Relaxed structures: MgZn4O5

In MgZn4O5, every Zn atom was replaced by Cu, Cd or Hg. Each began in the structure of MgZn4O5, and the atoms and the lattice relaxed within its symmetry.

MgHg4O5 (R3m), unstable to distortion according to a learned potential, relaxed in PBE (Quantum ESPRESSO):
{"group": "R3m", "cell": {"a": 3.554, "c": 46.594}, "sites": [["Hg", "3a", 0, 0, 0.0006], ["Hg", "3a", 0, 0, 0.4038], ["Hg", "3a", 0, 0, 0.5974], ["Hg", "3a", 0, 0, 0.8072], ["Mg", "3a", 0, 0, 0.1999], ["O", "3a", 0, 0, 0.048], ["O", "3a", 0, 0, 0.2417], ["O", "3a", 0, 0, 0.4512], ["O", "3a", 0, 0, 0.6449], ["O", "3a", 0, 0, 0.8554]]}
